Relaxed structures: Pt8Ag

In Pt8Ag, every Pt atom was replaced by Rh or Ir. Each began in the structure of Pt8Ag, and the atoms and the lattice relaxed within its symmetry.

Pt8Ag (I4/mmm), relaxed in PBEsol (our DFT code):
{"group": "I4/mmm", "cell": {"a": 10.09, "c": 2.711}, "sites": [["Ag", "2a", 0, 0, 0], ["Pt", "8h", 0.1675, 0.1675, 0.5], ["Pt", "8i", 0, 0.332, 0]]}

Pt8Ag (I4/mmm), relaxed in optPBE-vdW (VASP):
{"group": "I4/mmm", "cell": {"a": 10.29, "c": 2.761}, "sites": [["Ag", "2a", 0, 0, 0], ["Pt", "8h", 0.1676, 0.1676, 0.5], ["Pt", "8i", 0, 0.3318, 0]]}

Rh8Ag (I4/mmm), unstable to distortion according to a learned potential, relaxed in PBEsol (our DFT code):
{"group": "I4/mmm", "cell": {"a": 9.756, "c": 2.672}, "sites": [["Ag", "2a", 0, 0, 0], ["Rh", "8h", 0.1717, 0.1717, 0.5], ["Rh", "8i", 0, 0.3326, 0]]}

Rh8Ag (I4/mmm), unstable to distortion according to a learned potential, relaxed in optPBE-vdW (VASP):
{"group": "I4/mmm", "cell": {"a": 9.937, "c": 2.713}, "sites": [["Ag", "2a", 0, 0, 0], ["Rh", "8h", 0.172, 0.172, 0.5], ["Rh", "8i", 0, 0.3326, 0]]}

Ir8Ag (I4/mmm), unstable to distortion according to a learned potential, relaxed in r2SCAN (our DFT code):
{"group": "I4/mmm", "cell": {"a": 10.029, "c": 2.671}, "sites": [["Ag", "2a", 0, 0, 0], ["Ir", "8h", 0.1729, 0.1729, 0.5], ["Ir", "8i", 0, 0.3306, 0]]}

Ir8Ag (I4/mmm), unstable to distortion according to a learned potential, relaxed in optPBE-vdW (VASP):
{"group": "I4/mmm", "cell": {"a": 10.145, "c": 2.705}, "sites": [["Ag", "2a", 0, 0, 0], ["Ir", "8h", 0.1726, 0.1726, 0.5], ["Ir", "8i", 0, 0.3309, 0]]}

Rh8Ag (I4/mmm), held on the lattice of Pt8Ag, relaxed in r2SCAN (our DFT code):
{"group": "I4/mmm", "cell": {"a": 10.173, "c": 2.721}, "sites": [["Ag", "2a", 0, 0, 0], ["Rh", "8h", 0.1741, 0.1741, 0.5], ["Rh", "8i", 0, 0.3325, 0]]}

Rh8Ag (I4/mmm), held on the lattice of Pt8Ag, relaxed in PBEsol (our DFT code):
{"group": "I4/mmm", "cell": {"a": 10.09, "c": 2.711}, "sites": [["Ag", "2a", 0, 0, 0], ["Rh", "8h", 0.1735, 0.1735, 0.5], ["Rh", "8i", 0, 0.3324, 0]]}

Rh8Ag (I4/mmm), held on the lattice of Pt8Ag, relaxed in optPBE-vdW (VASP):
{"group": "I4/mmm", "cell": {"a": 10.29, "c": 2.761}, "sites": [["Ag", "2a", 0, 0, 0], ["Rh", "8h", 0.174, 0.174, 0.5], ["Rh", "8i", 0, 0.3325, 0]]}
